Relaxed structures: Ti3GeO8

One point defect at a time was put into Ti3GeO8: O vacancy (site 2 of 4); Ge vacancy; O interstitial. The perfect cell has 48 atoms. Its lattice was held, and the atoms relaxed.

Ti3GeO8 (P-4m2), relaxed in r2SCAN+D3(BJ):
{"group": "P-4m2", "cell": {"a": 3.73, "c": 9.603}, "sites": [["Ge", "1d", 0, 0, 0.5], ["O", "2e", 0, 0, 0.3047], ["O", "2f", 0.5, 0.5, 0.2075], ["O", "2g", 0, 0.5, 0.0453], ["O", "2g", 0, 0.5, 0.4611], ["Ti", "1b", 0.5, 0.5, 0], ["Ti", "2g", 0, 0.5, 0.2539]]}

A neutral O vacancy (site 2 of 4) in Ti3GeO8 (P-4m2), 48-atom cell, spin-polarized, relaxed in r2SCAN:
{"group": "Imm2", "cell": {"a": 7.473, "b": 7.473, "c": 19.27}, "sites": [["Ge", "4d", 0, 0.2479, 0.2485], ["Ge", "4d", 0, 0.2482, 0.7511], ["O", "2a", 0, 0, 0.2683], ["O", "2a", 0, 0, 0.4757], ["O", "2a", 0, 0, 0.7719], ["O", "2a", 0, 0, 0.9785], ["O", "2b", 0, 0.5, 0.2664], ["O", "2b", 0, 0.5, 0.7706], ["O", "2b", 0, 0.5, 0.9784], ["O", "4c", 0.2401, 0.5, 0.3994], ["O", "4c", 0.2427, 0.5, 0.1025], ["O", "4c", 0.2428, 0.5, 0.6046], ["O", "4c", 0.2497, 0.5, 0.896], ["O", "4d", 0, 0.2431, 0.6535], ["O", "4d", 0, 0.2451, 0.1511], ["O", "4d", 0, 0.2479, 0.8492], ["O", "4d", 0, 0.2492, 0.3458], ["O", "8e", 0.2318, 0.252, 0.5218], ["O", "8e", 0.2498, 0.2497, 0.7302], ["Ti", "2a", 0, 0, 0.372], ["Ti", "2a", 0, 0, 0.8765], ["Ti", "2b", 0, 0.5, 0.3687], ["Ti", "2b", 0, 0.5, 0.8737], ["Ti", "4c", 0.2466, 0, 0.0015], ["Ti", "4c", 0.2474, 0, 0.4996], ["Ti", "8e", 0.2483, 0.2495, 0.627]]}

A neutral O vacancy (site 2 of 4) in Ti3GeO8 (P-4m2), 48-atom cell, spin-polarized, relaxed in PBEsol:
{"group": "Imm2", "cell": {"a": 7.461, "b": 7.461, "c": 19.312}, "sites": [["Ge", "4d", 0, 0.2478, 0.2484], ["Ge", "4d", 0, 0.2481, 0.7512], ["O", "2a", 0, 0, 0.2693], ["O", "2a", 0, 0, 0.4759], ["O", "2a", 0, 0, 0.7733], ["O", "2a", 0, 0, 0.9795], ["O", "2b", 0, 0.5, 0.2675], ["O", "2b", 0, 0.5, 0.7718], ["O", "2b", 0, 0.5, 0.9787], ["O", "4c", 0.2398, 0.5, 0.3999], ["O", "4c", 0.2421, 0.5, 0.1019], ["O", "4c", 0.2423, 0.5, 0.604], ["O", "4c", 0.2498, 0.5, 0.8966], ["O", "4d", 0, 0.2428, 0.653], ["O", "4d", 0, 0.2449, 0.1505], ["O", "4d", 0, 0.2477, 0.8499], ["O", "4d", 0, 0.2493, 0.3463], ["O", "8e", 0.2302, 0.2522, 0.5216], ["O", "8e", 0.2498, 0.2497, 0.7291], ["Ti", "2a", 0, 0, 0.3727], ["Ti", "2a", 0, 0, 0.8776], ["Ti", "2b", 0, 0.5, 0.3692], ["Ti", "2b", 0, 0.5, 0.8745], ["Ti", "4c", 0.2459, 0, 0.0016], ["Ti", "4c", 0.2472, 0, 0.4995], ["Ti", "8e", 0.2483, 0.2494, 0.6262]]}

A neutral O vacancy (site 2 of 4) in Ti3GeO8 (P-4m2), 48-atom cell, spin-polarized, relaxed in r2SCAN+D3(BJ):
{"group": "Imm2", "cell": {"a": 7.459, "b": 7.459, "c": 19.206}, "sites": [["Ge", "4d", 0, 0.2479, 0.2485], ["Ge", "4d", 0, 0.2481, 0.7511], ["O", "2a", 0, 0, 0.2681], ["O", "2a", 0, 0, 0.4759], ["O", "2a", 0, 0, 0.7718], ["O", "2a", 0, 0, 0.9788], ["O", "2b", 0, 0.5, 0.2662], ["O", "2b", 0, 0.5, 0.7704], ["O", "2b", 0, 0.5, 0.9786], ["O", "4c", 0.2405, 0.5, 0.3992], ["O", "4c", 0.2416, 0.5, 0.6047], ["O", "4c", 0.2418, 0.5, 0.1026], ["O", "4c", 0.2497, 0.5, 0.8959], ["O", "4d", 0, 0.2423, 0.6534], ["O", "4d", 0, 0.2443, 0.1509], ["O", "4d", 0, 0.2479, 0.8494], ["O", "4d", 0, 0.2493, 0.3461], ["O", "8e", 0.231, 0.252, 0.5217], ["O", "8e", 0.2498, 0.2498, 0.7304], ["Ti", "2a", 0, 0, 0.3721], ["Ti", "2a", 0, 0, 0.8766], ["Ti", "2b", 0, 0.5, 0.3689], ["Ti", "2b", 0, 0.5, 0.8737], ["Ti", "4c", 0.2474, 0, 0.0014], ["Ti", "4c", 0.2474, 0, 0.4996], ["Ti", "8e", 0.2483, 0.2495, 0.6269]]}

A neutral Ge vacancy in Ti3GeO8 (P-4m2), 48-atom cell, spin-polarized, relaxed in r2SCAN:
{"group": "I-4m2", "cell": {"a": 7.473, "c": 19.27}, "sites": [["Ge", "2b", 0, 0, 0.5], ["Ge", "4f", 0, 0.5, 0.0011], ["O", "4e", 0, 0, 0.1132], ["O", "4e", 0, 0, 0.4032], ["O", "4f", 0, 0.5, 0.0987], ["O", "4f", 0, 0.5, 0.5952], ["O", "8i", 0, 0.2482, 0.9844], ["O", "8i", 0, 0.2501, 0.2725], ["O", "8i", 0, 0.2508, 0.4808], ["O", "8i", 0, 0.2521, 0.7726], ["O", "16j", 0.2449, 0.2494, 0.6463], ["Ti", "8h", 0.2482, 0.2518, 0.75], ["Ti", "8i", 0, 0.2379, 0.8769], ["Ti", "8i", 0, 0.2496, 0.3753]]}

A neutral Ge vacancy in Ti3GeO8 (P-4m2), 48-atom cell, spin-polarized, relaxed in PBEsol:
{"group": "I-4m2", "cell": {"a": 7.461, "c": 19.312}, "sites": [["Ge", "2b", 0, 0, 0.5], ["Ge", "4f", 0, 0.5, 0.0013], ["O", "4e", 0, 0, 0.1116], ["O", "4e", 0, 0, 0.4022], ["O", "4f", 0, 0.5, 0.099], ["O", "4f", 0, 0.5, 0.5974], ["O", "8i", 0, 0.2495, 0.4795], ["O", "8i", 0, 0.2507, 0.2723], ["O", "8i", 0, 0.2511, 0.7722], ["O", "8i", 0, 0.2551, 0.9801], ["O", "16j", 0.2452, 0.2496, 0.6468], ["Ti", "8h", 0.2482, 0.2518, 0.75], ["Ti", "8i", 0, 0.2374, 0.8768], ["Ti", "8i", 0, 0.2492, 0.3747]]}

A neutral Ge vacancy in Ti3GeO8 (P-4m2), 48-atom cell, spin-polarized, relaxed in r2SCAN+D3(BJ):
{"group": "I-4m2", "cell": {"a": 7.459, "c": 19.206}, "sites": [["Ge", "2b", 0, 0, 0.5], ["Ge", "4f", 0, 0.5, 0.0012], ["O", "4e", 0, 0, 0.113], ["O", "4e", 0, 0, 0.4031], ["O", "4f", 0, 0.5, 0.0989], ["O", "4f", 0, 0.5, 0.5951], ["O", "8i", 0, 0.2474, 0.985], ["O", "8i", 0, 0.2501, 0.2723], ["O", "8i", 0, 0.2508, 0.4811], ["O", "8i", 0, 0.2521, 0.7726], ["O", "16j", 0.2445, 0.2495, 0.6461], ["Ti", "8h", 0.2481, 0.2519, 0.75], ["Ti", "8i", 0, 0.238, 0.8772], ["Ti", "8i", 0, 0.2495, 0.3753]]}

A neutral O interstitial in Ti3GeO8 (P-4m2), 48-atom cell, relaxed in r2SCAN:
{"group": "Imm2", "cell": {"a": 7.473, "b": 7.473, "c": 19.27}, "sites": [["Ge", "4c", 0.2474, 0, 0.0045], ["Ge", "4c", 0.2492, 0.5, 0.0048], ["O", "2a", 0, 0, 0.2767], ["O", "2a", 0, 0, 0.4848], ["O", "2a", 0, 0, 0.7749], ["O", "2a", 0, 0, 0.985], ["O", "2b", 0, 0.5, 0.4841], ["O", "2b", 0, 0.5, 0.7798], ["O", "2b", 0, 0.5, 0.9853], ["O", "4c", 0.0972, 0.5, 0.2789], ["O", "4c", 0.2459, 0, 0.1017], ["O", "4c", 0.2478, 0, 0.9081], ["O", "4c", 0.2487, 0, 0.602], ["O", "4c", 0.2499, 0.5, 0.9073], ["O", "4d", 0, 0.2422, 0.6496], ["O", "4d", 0, 0.2487, 0.8576], ["O", "4d", 0, 0.2496, 0.3576], ["O", "4d", 0, 0.2664, 0.1526], ["O", "8e", 0.2471, 0.2774, 0.7296], ["O", "8e", 0.2499, 0.2501, 0.5241], ["Ti", "2a", 0, 0, 0.3825], ["Ti", "2a", 0, 0, 0.8811], ["Ti", "2b", 0, 0.5, 0.3832], ["Ti", "2b", 0, 0.5, 0.8815], ["Ti", "4d", 0, 0.2442, 0.2539], ["Ti", "4d", 0, 0.2533, 0.7539], ["Ti", "8e", 0.2489, 0.2498, 0.6275]]}

A neutral O interstitial in Ti3GeO8 (P-4m2), 48-atom cell, relaxed in PBEsol:
{"group": "Imm2", "cell": {"a": 7.461, "b": 7.461, "c": 19.312}, "sites": [["Ge", "4c", 0.2475, 0, 0.0046], ["Ge", "4c", 0.2493, 0.5, 0.0048], ["O", "2a", 0, 0, 0.2765], ["O", "2a", 0, 0, 0.4837], ["O", "2a", 0, 0, 0.7748], ["O", "2a", 0, 0, 0.9839], ["O", "2b", 0, 0.5, 0.4832], ["O", "2b", 0, 0.5, 0.7795], ["O", "2b", 0, 0.5, 0.9842], ["O", "4c", 0.097, 0.5, 0.2791], ["O", "4c", 0.2457, 0, 0.1023], ["O", "4c", 0.2476, 0, 0.9076], ["O", "4c", 0.2487, 0, 0.6025], ["O", "4c", 0.25, 0, 0.4068], ["O", "4d", 0, 0.2412, 0.6502], ["O", "4d", 0, 0.2488, 0.857], ["O", "4d", 0, 0.2497, 0.357], ["O", "4d", 0, 0.2678, 0.1531], ["O", "8e", 0.2472, 0.2778, 0.7298], ["O", "8e", 0.2498, 0.2502, 0.5252], ["Ti", "2a", 0, 0, 0.3816], ["Ti", "2a", 0, 0, 0.8804], ["Ti", "2b", 0, 0.5, 0.3826], ["Ti", "2b", 0, 0.5, 0.8807], ["Ti", "4d", 0, 0.2442, 0.2539], ["Ti", "4d", 0, 0.2532, 0.7539], ["Ti", "8e", 0.249, 0.2497, 0.6282]]}

A neutral O interstitial in Ti3GeO8 (P-4m2), 48-atom cell, relaxed in r2SCAN+D3(BJ):
{"group": "Imm2", "cell": {"a": 7.459, "b": 7.459, "c": 19.206}, "sites": [["Ge", "4c", 0.2475, 0, 0.0046], ["Ge", "4c", 0.2492, 0.5, 0.0048], ["O", "2a", 0, 0, 0.2767], ["O", "2a", 0, 0, 0.485], ["O", "2a", 0, 0, 0.7747], ["O", "2a", 0, 0, 0.9852], ["O", "2b", 0, 0.5, 0.4844], ["O", "2b", 0, 0.5, 0.7797], ["O", "2b", 0, 0.5, 0.9855], ["O", "4c", 0.0974, 0.5, 0.2787], ["O", "4c", 0.2456, 0, 0.1018], ["O", "4c", 0.2478, 0, 0.908], ["O", "4c", 0.2484, 0, 0.6022], ["O", "4c", 0.25, 0.5, 0.9071], ["O", "4d", 0, 0.2421, 0.6495], ["O", "4d", 0, 0.2487, 0.8577], ["O", "4d", 0, 0.2497, 0.3577], ["O", "4d", 0, 0.2672, 0.1524], ["O", "8e", 0.2472, 0.2781, 0.7298], ["O", "8e", 0.2499, 0.2501, 0.5239], ["Ti", "2a", 0, 0, 0.3824], ["Ti", "2a", 0, 0, 0.8811], ["Ti", "2b", 0, 0.5, 0.3832], ["Ti", "2b", 0, 0.5, 0.8815], ["Ti", "4d", 0, 0.2443, 0.2539], ["Ti", "4d", 0, 0.2534, 0.7539], ["Ti", "8e", 0.249, 0.2498, 0.6275]]}
